Relaxed structures: MgZn4S3Te2

The amount of B in MgZn4S3Te2 was varied, by putting it in place of one Zn atom (site 4 of 4) in cells of 40 and 10 atoms. In each cell the atoms and the lattice relaxed.

MgZn4S3Te2 (R3m), relaxed in r2SCAN+D3(BJ):
{"group": "R3m", "cell": {"a": 4.018, "c": 50.159}, "sites": [["Mg", "3a", 0, 0, 0.1324], ["S", "3a", 0, 0, 0.2237], ["S", "3a", 0, 0, 0.6762], ["S", "3a", 0, 0, 0.95], ["Te", "3a", 0, 0, 0.0773], ["Te", "3a", 0, 0, 0.4915], ["Zn", "3a", 0, 0, 0.27], ["Zn", "3a", 0, 0, 0.5437], ["Zn", "3a", 0, 0, 0.7222], ["Zn", "3a", 0, 0, 0.9963]]}

B substituting for Zn (site 4 of 4) in MgZn4S3Te2 (R3m), 6.25% B, relaxed in r2SCAN:
{"group": "R3", "cell": {"a": 8.197, "c": 49.404}, "sites": [["B", "3a", 0, 0, 0.9961], ["Mg", "3a", 0, 0, 0.1368], ["Mg", "9b", 0.0049, 0.5015, 0.1317], ["S", "3a", 0, 0, 0.2238], ["S", "3a", 0, 0, 0.6774], ["S", "3a", 0, 0, 0.9558], ["S", "9b", 0.001, 0.5022, 0.9506], ["S", "9b", 0.0676, 0.5353, 0.6745], ["S", "9b", 0.1666, 0.3366, 0.5583], ["Te", "3a", 0, 0, 0.081], ["Te", "3a", 0, 0, 0.4919], ["Te", "9b", 0.0089, 0.5053, 0.4914], ["Te", "9b", 0.0091, 0.5019, 0.0746], ["Zn", "3a", 0, 0, 0.2709], ["Zn", "3a", 0, 0, 0.5459], ["Zn", "3a", 0, 0, 0.725], ["Zn", "9b", 0.0013, 0.5019, 0.5449], ["Zn", "9b", 0.0211, 0.5142, 0.7212], ["Zn", "9b", 0.1132, 0.7441, 0.3281], ["Zn", "9b", 0.1654, 0.3337, 0.6052]]}

B substituting for Zn (site 4 of 4) in MgZn4S3Te2 (R3m), 6.25% B, relaxed in PBEsol:
{"group": "R3", "cell": {"a": 8.116, "c": 49.212}, "sites": [["B", "3a", 0, 0, 0.0042], ["Mg", "3a", 0, 0, 0.8629], ["Mg", "9b", 0.1694, 0.3403, 0.202], ["S", "3a", 0, 0, 0.0443], ["S", "3a", 0, 0, 0.3225], ["S", "3a", 0, 0, 0.7763], ["S", "9b", 0.0032, 0.5001, 0.7748], ["S", "9b", 0.1665, 0.8316, 0.3828], ["S", "9b", 0.1973, 0.3992, 0.6592], ["Te", "3a", 0, 0, 0.5072], ["Te", "3a", 0, 0, 0.9189], ["Te", "9b", 0.1696, 0.3441, 0.2591], ["Te", "9b", 0.1715, 0.827, 0.8416], ["Zn", "3a", 0, 0, 0.2751], ["Zn", "3a", 0, 0, 0.4535], ["Zn", "3a", 0, 0, 0.7292], ["Zn", "9b", 0.0007, 0.4997, 0.7279], ["Zn", "9b", 0.0329, 0.5846, 0.005], ["Zn", "9b", 0.1663, 0.8315, 0.7883], ["Zn", "9b", 0.1747, 0.8187, 0.6126]]}

B substituting for Zn (site 4 of 4) in MgZn4S3Te2 (R3m), 25% B, relaxed in r2SCAN:
10
Lattice="2.0426 -3.6029 0.0913 -4.077 0.0047 -0.0571 -0.2361 2.6947 -16.1417" pbc="T T T"
B -4.004 2.154 -15.781
S -2.186 -1.115 -13.868
Zn -0.167 0.047 -13.226
S -0.112 0.14 -10.92
Zn -2.159 1.36 -10.301
Te -0.157 -2.158 -7.595
Mg -0.18 0.241 -6.377
Te -0.254 0.279 -3.611
Zn -2.318 -0.92 -2.591
S -2.155 -0.817 -0.295

B substituting for Zn (site 4 of 4) in MgZn4S3Te2 (R3m), 25% B, relaxed in PBEsol:
10
Lattice="2.0144 -3.5623 0.0753 -4.0231 0.0033 -0.0486 -0.1995 2.6133 -16.0698" pbc="T T T"
B 0.069 2.078 -15.671
S -2.147 -1.124 -13.823
Zn -0.153 0.036 -13.188
S -0.095 0.112 -10.889
Zn -2.114 1.319 -10.271
Te -0.134 -2.154 -7.599
Mg -0.154 0.212 -6.335
Te -0.223 0.245 -3.576
Zn -2.256 -0.947 -2.545
S -2.11 -0.835 -0.265

B substituting for Zn (site 4 of 4) in MgZn4S3Te2 (R3m), 25% B, relaxed in r2SCAN+D3(BJ):
10
Lattice="2.0347 -3.5664 0.0823 -4.0626 0.0038 -0.057 -0.2358 2.6289 -16.0564" pbc="T T T"
B -3.989 2.102 -15.699
S -2.182 -1.108 -13.803
Zn -0.17 0.044 -13.167
S -0.112 0.12 -10.868
Zn -2.153 1.325 -10.253
Te -0.159 -2.169 -7.569
Mg -0.181 0.212 -6.341
Te -0.25 0.251 -3.593
Zn -2.306 -0.932 -2.574
S -2.145 -0.834 -0.288
